Relaxed structures: VOCl

Biaxial strain was applied to a sheet of VOCl in its plane. Positive strain is tensile. Only the atoms relaxed in the strained cells.

A sheet of VOCl, -2.4% biaxial strain in its plane, spin-polarized, relaxed in PBEsol (VASP):
6
Lattice="3.1958 0 0 0 3.7401 0 0 0 18.1434" pbc="T T F"
Cl 1.598 1.87 6.477
V 0 1.87 8.171
O 0 0 8.663
O 1.598 1.87 9.481
V 1.598 0 9.972
Cl 0 0 11.667

A sheet of VOCl, -1.2% biaxial strain in its plane, spin-polarized, relaxed in PBEsol (VASP):
6
Lattice="3.2351 0 0 0 3.786 0 0 0 18.1434" pbc="T T F"
Cl 1.618 1.893 6.546
V 0 1.893 8.225
O 0 0 8.627
O 1.618 1.893 9.516
V 1.618 0 9.918
Cl 0 0 11.598

A sheet of VOCl, +1.2% biaxial strain in its plane, spin-polarized, relaxed in PBEsol (VASP):
6
Lattice="3.3137 0 0 0 3.878 0 0 0 18.1434" pbc="T T F"
Cl 1.657 1.939 6.622
V 0 1.939 8.284
O 0 0 8.616
O 1.657 1.939 9.527
V 1.657 0 9.86
Cl 0 0 11.521

A sheet of VOCl, +2.4% biaxial strain in its plane, spin-polarized, relaxed in PBEsol (VASP):
6
Lattice="3.353 0 0 0 3.924 0 0 0 18.1434" pbc="T T F"
Cl 1.677 1.962 6.652
V 0 1.962 8.306
O 0 0 8.617
O 1.677 1.962 9.526
V 1.677 0 9.838
Cl 0 0 11.491
